Trigonal HgCd3Zn3Se7 from first principles

This crystal was built from MgCd3Zn3Se7 (R3m; itself made from ZnSe by substitution) by replacing Mg by Hg.

Method
PBEsol: plane-wave DFT (Quantum ESPRESSO), gave the structure
PET-OMAD-S: machine-learned potential, relaxed for itself
SCAN: meta-GGA DFT (VASP), at the PBEsol geometry

Computing times, on virtual CPUs of a shared server
Method | k-points | One run
PBEsol (Quantum ESPRESSO) | 7×7×7 | 7.5 min on 16 CPUs
SCAN (VASP) | 7×7×7 | not given
PET-OMAD-S | n/a | under 1 s on 1 CPU
One run is the wall time to compute the 14-atom cell from scratch, at fixed geometry with those k-points, plus any analysis of its bands, orbitals and charges, which differs between methods.

Spin-orbit coupling is left out of the properties listed below, though the crystal holds Hg.

Structure
data_HgCd3Zn3Se7
_symmetry_space_group_name_H-M 'R3m'
_symmetry_Int_Tables_number 160
_cell_length_a 4.157
_cell_length_b 4.157
_cell_length_c 71.888
_cell_angle_alpha 90
_cell_angle_beta 90
_cell_angle_gamma 120
loop_
_atom_site_label
_atom_site_fract_x
_atom_site_fract_y
_atom_site_fract_z
Hg1 0 0 0.2864
Zn1 0 0 0.0014
Zn2 0 0 0.4289
Zn3 0 0 0.8563
Se1 0 0 0.6779
Se2 0 0 0.395
Se3 0 0 0.1054
Se4 0 0 0.8225
Se5 0 0 0.5329
Se6 0 0 0.25
Se7 0 0 0.9676
Cd1 0 0 0.7144
Cd2 0 0 0.1419
Cd3 0 0 0.5694

Zn has 4 Se at 2.43 to 2.50 Å; Cd has 4 Se at 2.60 to 2.63 Å; Hg has 4 Se at 2.62 Å.

Properties
Property | Method and value
Band gap (eV) | PBEsol gives 0.10, SCAN gives 0.51
Formation energy (eV/atom) | PBEsol gives −0.524, PET-OMAD-S gives −0.534
Volume per atom (Å³) | PBEsol gives 25.61, PET-OMAD-S gives 25.69
Bulk modulus (GPa) | PET-OMAD-S gives 55

The PBEsol gap is so narrow that the bands may be crossed or inverted.

Stability
At 0 K, PET-OMAD-S finds no imaginary vibration in a supercell of 56 atoms.